Relaxed structures: Sr4Sn3Si

In Sr4Sn3Si, a fraction x of the Si atoms was replaced by Ge. Every composition used one cell of 16 atoms with 2 of these sites, and the atoms and the lattice relaxed.

Sr8Sn6SiGe (Fmm2), relaxed in PBEsol (GPAW):
{"group": "Fmm2", "cell": {"a": 8.771, "b": 9.882, "c": 23.735}, "sites": [["Ge", "4a", 0, 0, 0.9691], ["Si", "4a", 0, 0, 0.4669], ["Sn", "8b", 0.25, 0.25, 0.1399], ["Sn", "8c", 0, 0.2497, 0.7203], ["Sn", "8d", 0.2469, 0, 0.396], ["Sr", "4a", 0, 0, 0.1081], ["Sr", "4a", 0, 0, 0.6069], ["Sr", "8b", 0.25, 0.25, 0.4978], ["Sr", "8c", 0, 0.2486, 0.8646], ["Sr", "8d", 0.2496, 0, 0.2499]]}

Sr4Sn3Ge (Pmm2), relaxed in r2SCAN (VASP):
{"group": "Pmm2", "cell": {"a": 4.454, "b": 5.03, "c": 11.937}, "sites": [["Ge", "1b", 0, 0.5, 0.0624], ["Sn", "1a", 0, 0, 0.5599], ["Sn", "1c", 0.5, 0, 0.7203], ["Sn", "1d", 0.5, 0.5, 0.209], ["Sr", "1a", 0, 0, 0.2692], ["Sr", "1b", 0, 0.5, 0.7834], ["Sr", "1c", 0.5, 0, 0.0061], ["Sr", "1d", 0.5, 0.5, 0.5018]]}

Sr4Sn3Ge (Pmm2), relaxed in PBEsol (GPAW):
{"group": "Pmm2", "cell": {"a": 4.399, "b": 4.943, "c": 11.883}, "sites": [["Ge", "1b", 0, 0.5, 0.0624], ["Sn", "1a", 0, 0, 0.5597], ["Sn", "1c", 0.5, 0, 0.7203], ["Sn", "1d", 0.5, 0.5, 0.2091], ["Sr", "1a", 0, 0, 0.2713], ["Sr", "1b", 0, 0.5, 0.7841], ["Sr", "1c", 0.5, 0, 0.0046], ["Sr", "1d", 0.5, 0.5, 0.5005]]}
